Crystal record: Rb3Cr2F9 (P63/mmc)

The starting structure is that of Cs3Al2F9 (P63/mmc), with Al replaced by Cr, and Cs replaced by Rb.

Method
VASP relaxed the atoms and the lattice in PBE+U, with PBE PAW potentials (F, Cr_pv, Rb_sv), a 520 eV cutoff, Gaussian smearing of 0.05 eV, U = 3.7 eV on Cr d and 4×4×2 k-points along the computed cell's own vectors. r2SCAN was run once at that geometry, with no U, from the same starting spins. Its potential for Cr has the 3p shell in the core. The spins are collinear and spin–orbit coupling is left out, so no moment has an orbital part. An atom's moment is the part within a sphere round it, so the atoms' moments needn't add up to the cell's. In a test, such moments on V to Ni lay typically 0.2 to 0.4 μB from measured ordered moments. In a test, a search of spin orders like the one below ended with antiparallel spins for three in four known antiferromagnets, and with parallel ones for seven in eight ferromagnets.

Computing times, on virtual CPUs of a shared Intel Xeon server
Method | k-points | Work | Runs | Total CPU time
PBE+U (VASP) | 4×4×2 | 1 cell of 28 atoms, relaxed | 6 | 4 h
r2SCAN (VASP) | 4×4×2 | 1 cell of 28 atoms, fixed geometry | 1 | 80 min
A total includes any relaxation, mostly from another method's geometry, and further runs for band edges, spin states, other properties or references, whose cells and meshes can differ.

The PBE+U formation energy is against the pure elements, each relaxed by the same method but with no U on Cr. It includes the fitted corrections of Wang et al. (2021) that the Materials Project uses: −0.462 eV for each F and −1.999 eV for each Cr. In a test on known compounds, such values lay typically 0.05 eV per atom from measured enthalpies, and over 0.18 in one case of ten. It doesn't show whether the crystal is stable against other compounds.

Structure
The crystal is hexagonal (P63/mmc). Its 28-atom cell in JSON:
{"lattice_angstrom": [[6.1105, 0.0, 0.0], [-3.0553, 5.2919, 0.0], [0.0, 0.0, 15.1419]], "species": ["F", "F", "F", "F", "F", "F", "F", "F", "F", "F", "F", "F", "F", "F", "F", "F", "F", "F", "Cr", "Cr", "Cr", "Cr", "Rb", "Rb", "Rb", "Rb", "Rb", "Rb"], "fractional": [[0.1401, 0.2802, 0.25], [0.8599, 0.1401, 0.75], [0.7198, 0.8599, 0.25], [0.8599, 0.7198, 0.75], [0.1401, 0.8599, 0.25], [0.2802, 0.1401, 0.75], [0.31, 0.155, 0.0947], [0.155, 0.31, 0.5947], [0.845, 0.155, 0.0947], [0.69, 0.845, 0.5947], [0.845, 0.69, 0.0947], [0.155, 0.845, 0.5947], [0.845, 0.69, 0.4053], [0.69, 0.845, 0.9053], [0.845, 0.155, 0.4053], [0.155, 0.31, 0.9053], [0.31, 0.155, 0.4053], [0.155, 0.845, 0.9053], [0.0, 0.0, 0.1574], [0.0, 0.0, 0.6574], [0.0, 0.0, 0.3426], [0.0, 0.0, 0.8426], [0.3333, 0.6667, 0.75], [0.6667, 0.3333, 0.25], [0.3333, 0.6667, 0.4448], [0.6667, 0.3333, 0.9448], [0.3333, 0.6667, 0.0552], [0.6667, 0.3333, 0.5552]]}

Spin moments in μB, in the same order of atoms:
PBE+U: 0.00 0.00 0.00 0.00 0.00 0.00 0.01 0.01 0.01 0.01 0.01 0.01 −0.01 −0.01 −0.01 −0.01 −0.01 −0.01 2.89 2.89 −2.89 −2.89 0.00 0.00 0.00 0.00 0.00 0.00
r2SCAN: 0.00 0.00 0.00 0.00 0.00 0.00 0.02 0.02 0.02 0.02 0.02 0.02 −0.02 −0.02 −0.02 −0.02 −0.02 −0.02 2.84 2.84 −2.84 −2.84 0.00 0.00 0.00 0.00 0.00 0.00

Results
Property | Method and value
Net spin moment of the 28-atom cell | PBE+U gives 0.00 μB, r2SCAN gives 0.00 μB
Formation energy | PBE+U gives −3.095 eV/atom
Volume | PBE+U gives 17.49 Å³ per atom

In PBE+U the state given has antiparallel spins that cancel, and a gap at the computed k-points. Its spins started with sizes of 4 μB on Cr. The crystal was first relaxed from a start with parallel spins, and two other patterns of signs were then tried at that geometry. The lower lay 6 meV per atom of Cr below the first state, so it was relaxed in its turn and is the one given. The first had parallel spins, with a net moment of 12.00 μB for this cell. So small a difference leaves the true order open. The relaxation kept the symmetry of the atoms and their starting spins. Any distortions of under 0.02 Å were then averaged out.